Relaxed structures: Nb2AsP

One point defect at a time was put into Nb2AsP: As vacancy; P vacancy; Cu interstitial. The perfect cell has 36 atoms. Its lattice was held, and the atoms relaxed.

A neutral As vacancy in Nb2AsP (Imm2), 36-atom cell, relaxed in PBE:
{"group": "Imm2", "cell": {"a": 10.156, "b": 10.298, "c": 11.601}, "sites": [["As", "4c", 0.1703, 0, 0.9164], ["As", "4d", 0, 0.1694, 0.4168], ["As", "8e", 0.1678, 0.3323, 0.9152], ["Nb", "2a", 0, 0, 0.5872], ["Nb", "2b", 0, 0.5, 0.8295], ["Nb", "4c", 0.166, 0, 0.3291], ["Nb", "4c", 0.1667, 0.5, 0.0871], ["Nb", "4d", 0, 0.1654, 0.8288], ["Nb", "4d", 0, 0.3329, 0.5889], ["Nb", "8e", 0.1655, 0.3351, 0.3289], ["Nb", "8e", 0.1666, 0.1666, 0.0883], ["P", "2a", 0, 0, 0.1657], ["P", "4c", 0.163, 0.5, 0.6628], ["P", "4d", 0, 0.3356, 0.1665], ["P", "8e", 0.1674, 0.1676, 0.6667]]}

A neutral P vacancy in Nb2AsP (Imm2), 36-atom cell, relaxed in PBE:
{"group": "Imm2", "cell": {"a": 10.156, "b": 10.298, "c": 11.601}, "sites": [["As", "2a", 0, 0, 0.7495], ["As", "4c", 0.1648, 0.5, 0.2529], ["As", "4d", 0, 0.3371, 0.7456], ["As", "8e", 0.1671, 0.1669, 0.2501], ["Nb", "2a", 0, 0, 0.1606], ["Nb", "2b", 0, 0.5, 0.9207], ["Nb", "4c", 0.1648, 0, 0.422], ["Nb", "4c", 0.1694, 0.5, 0.6608], ["Nb", "4d", 0, 0.1672, 0.921], ["Nb", "4d", 0, 0.3336, 0.162], ["Nb", "8e", 0.1667, 0.1662, 0.6627], ["Nb", "8e", 0.1694, 0.3311, 0.4222], ["P", "4c", 0.1681, 0, 0.9982], ["P", "4d", 0, 0.1703, 0.4991], ["P", "8e", 0.1667, 0.3339, 0.9986]]}

A neutral Cu interstitial in Nb2AsP (Imm2), 36-atom cell, relaxed in PBE:
{"group": "Imm2", "cell": {"a": 10.156, "b": 10.298, "c": 11.601}, "sites": [["As", "2a", 0, 0, 0.7471], ["As", "4c", 0.1883, 0.5, 0.239], ["As", "4d", 0, 0.3353, 0.752], ["As", "8e", 0.165, 0.1686, 0.25], ["Cu", "2b", 0, 0.5, 0.3348], ["Nb", "2a", 0, 0, 0.1638], ["Nb", "2b", 0, 0.5, 0.9232], ["Nb", "4c", 0.1663, 0, 0.4208], ["Nb", "4c", 0.171, 0.5, 0.6663], ["Nb", "4d", 0, 0.166, 0.9212], ["Nb", "4d", 0, 0.3343, 0.1583], ["Nb", "8e", 0.1633, 0.1724, 0.6589], ["Nb", "8e", 0.1711, 0.333, 0.4241], ["P", "2b", 0, 0.5, 0.5175], ["P", "4c", 0.1653, 0, 0.0008], ["P", "4d", 0, 0.1679, 0.4958], ["P", "8e", 0.1663, 0.3333, 0.9981]]}
